Relaxed structures: RhPtPdSn

One point defect at a time was put into RhPtPdSn: Sn-on-Rh antisite; Rh-on-Sn antisite; Pt vacancy. The perfect cell has 32 atoms. Its lattice was held, and the atoms relaxed.

RhPtPdSn (Pmmm), relaxed in r2SCAN:
{"group": "Pmmm", "cell": {"a": 3.917, "b": 3.963, "c": 4.065}, "sites": [["Pd", "1d", 0.5, 0, 0.5], ["Pt", "1g", 0, 0.5, 0.5], ["Rh", "1a", 0, 0, 0], ["Sn", "1f", 0.5, 0.5, 0]]}

RhPtPdSn (Pmmm), relaxed in PBEsol:
{"group": "Pmmm", "cell": {"a": 3.902, "b": 3.932, "c": 4.043}, "sites": [["Pd", "1d", 0.5, 0, 0.5], ["Pt", "1g", 0, 0.5, 0.5], ["Rh", "1a", 0, 0, 0], ["Sn", "1f", 0.5, 0.5, 0]]}

A neutral Sn-on-Rh antisite in RhPtPdSn (Pmmm), 32-atom cell, relaxed in r2SCAN:
{"group": "Fmmm", "cell": {"a": 8.131, "b": 15.668, "c": 15.851}, "sites": [["Pd", "16k", 0.25, 0.1249, 0.25], ["Pd", "16o", 0.2368, 0.1246, 0], ["Pt", "16j", 0.25, 0.25, 0.1238], ["Pt", "16n", 0.2446, 0, 0.1255], ["Rh", "4b", 0, 0, 0.5], ["Rh", "8c", 0, 0.25, 0.25], ["Rh", "8h", 0, 0.2459, 0.5], ["Rh", "8i", 0, 0, 0.2504], ["Sn", "4a", 0, 0, 0], ["Sn", "16m", 0, 0.1241, 0.3764], ["Sn", "16m", 0, 0.1326, 0.1337]]}

A neutral Sn-on-Rh antisite in RhPtPdSn (Pmmm), 32-atom cell, relaxed in PBEsol:
{"group": "Fmmm", "cell": {"a": 8.087, "b": 15.608, "c": 15.729}, "sites": [["Pd", "16k", 0.25, 0.1249, 0.25], ["Pd", "16o", 0.2405, 0.1248, 0], ["Pt", "16j", 0.25, 0.25, 0.1239], ["Pt", "16n", 0.2446, 0, 0.1256], ["Rh", "4b", 0, 0, 0.5], ["Rh", "8c", 0, 0.25, 0.25], ["Rh", "8h", 0, 0.2482, 0.5], ["Rh", "8i", 0, 0, 0.2505], ["Sn", "4a", 0, 0, 0], ["Sn", "16m", 0, 0.1243, 0.3763], ["Sn", "16m", 0, 0.1323, 0.1333]]}

A neutral Rh-on-Sn antisite in RhPtPdSn (Pmmm), 32-atom cell, relaxed in r2SCAN:
{"group": "Fmmm", "cell": {"a": 8.131, "b": 15.668, "c": 15.851}, "sites": [["Pd", "16j", 0.25, 0.25, 0.1237], ["Pd", "16n", 0.2446, 0, 0.1241], ["Pt", "16k", 0.25, 0.125, 0.25], ["Pt", "16o", 0.243, 0.1223, 0], ["Rh", "4a", 0, 0, 0], ["Rh", "16m", 0, 0.1236, 0.3763], ["Rh", "16m", 0, 0.1254, 0.1251], ["Sn", "4b", 0, 0, 0.5], ["Sn", "8c", 0, 0.25, 0.25], ["Sn", "8h", 0, 0.2492, 0.5], ["Sn", "8i", 0, 0, 0.2502]]}

A neutral Rh-on-Sn antisite in RhPtPdSn (Pmmm), 32-atom cell, relaxed in PBEsol:
{"group": "Fmmm", "cell": {"a": 8.087, "b": 15.608, "c": 15.729}, "sites": [["Pd", "16j", 0.25, 0.25, 0.1235], ["Pd", "16n", 0.2445, 0, 0.1243], ["Pt", "16k", 0.25, 0.1253, 0.25], ["Pt", "16o", 0.2422, 0.1219, 0], ["Rh", "4a", 0, 0, 0], ["Rh", "16m", 0, 0.1237, 0.3763], ["Rh", "16m", 0, 0.1248, 0.1246], ["Sn", "4b", 0, 0, 0.5], ["Sn", "8c", 0, 0.25, 0.25], ["Sn", "8h", 0, 0.2486, 0.5], ["Sn", "8i", 0, 0, 0.2507]]}

A neutral Pt vacancy in RhPtPdSn (Pmmm), 32-atom cell, relaxed in r2SCAN:
{"group": "Fmmm", "cell": {"a": 8.131, "b": 15.668, "c": 15.851}, "sites": [["Pd", "16m", 0, 0.1229, 0.3802], ["Pd", "16m", 0, 0.1246, 0.1252], ["Pt", "4a", 0, 0, 0], ["Pt", "8c", 0, 0.25, 0.25], ["Pt", "8h", 0, 0.2474, 0], ["Pt", "8i", 0, 0, 0.2532], ["Rh", "16j", 0.25, 0.25, 0.1245], ["Rh", "16n", 0.2479, 0, 0.1264], ["Sn", "16k", 0.25, 0.1262, 0.25], ["Sn", "16o", 0.2449, 0.1219, 0.5]]}

A neutral Pt vacancy in RhPtPdSn (Pmmm), 32-atom cell, relaxed in PBEsol:
{"group": "Fmmm", "cell": {"a": 8.087, "b": 15.608, "c": 15.729}, "sites": [["Pd", "16m", 0, 0.1232, 0.3791], ["Pd", "16m", 0, 0.1247, 0.1249], ["Pt", "4a", 0, 0, 0], ["Pt", "8c", 0, 0.25, 0.25], ["Pt", "8h", 0, 0.2476, 0], ["Pt", "8i", 0, 0, 0.2528], ["Rh", "16j", 0.25, 0.25, 0.1239], ["Rh", "16n", 0.2479, 0, 0.1268], ["Sn", "16k", 0.25, 0.1264, 0.25], ["Sn", "16o", 0.2434, 0.1212, 0.5]]}
